Relaxed structures: Tl2As2SnS6

A uniaxial stress strained Tl2As2SnS6 along [0001]. Positive strain is tensile. The atoms and the rest of the lattice relaxed, so that the only stress is the imposed one.

Tl2As2SnS6 (P-3), +0.5% uniaxial strain along [0001], relaxed in PBE (VASP):
{"group": "P-3", "cell": {"a": 6.762, "c": 7.531}, "sites": [["As", "2d", "1/3", "2/3", 0.0692], ["S", "6g", 0.1096, 0.3365, 0.2208], ["Sn", "1a", 0, 0, 0], ["Tl", "2d", "1/3", "2/3", 0.6211]]}

Tl2As2SnS6 (P-3), +1% uniaxial strain along [0001], relaxed in PBE (VASP):
{"group": "P-3", "cell": {"a": 6.759, "c": 7.569}, "sites": [["As", "2d", "1/3", "2/3", 0.0691], ["S", "6g", 0.1091, 0.3364, 0.2198], ["Sn", "1a", 0, 0, 0], ["Tl", "2d", "1/3", "2/3", 0.6224]]}

Tl2As2SnS6 (P-3), +1.5% uniaxial strain along [0001], relaxed in PBE (VASP):
{"group": "P-3", "cell": {"a": 6.756, "c": 7.606}, "sites": [["As", "2d", "1/3", "2/3", 0.0688], ["S", "6g", 0.1086, 0.3364, 0.2188], ["Sn", "1a", 0, 0, 0], ["Tl", "2d", "1/3", "2/3", 0.6237]]}

Tl2As2SnS6 (P-3), +1.5% uniaxial strain along [0001], other dimensions held, relaxed in PBE (VASP):
{"group": "P-3", "cell": {"a": 6.766, "c": 7.606}, "sites": [["As", "2d", "1/3", "2/3", 0.0689], ["S", "6g", 0.1092, 0.3365, 0.2188], ["Sn", "1a", 0, 0, 0], ["Tl", "2d", "1/3", "2/3", 0.6244]]}
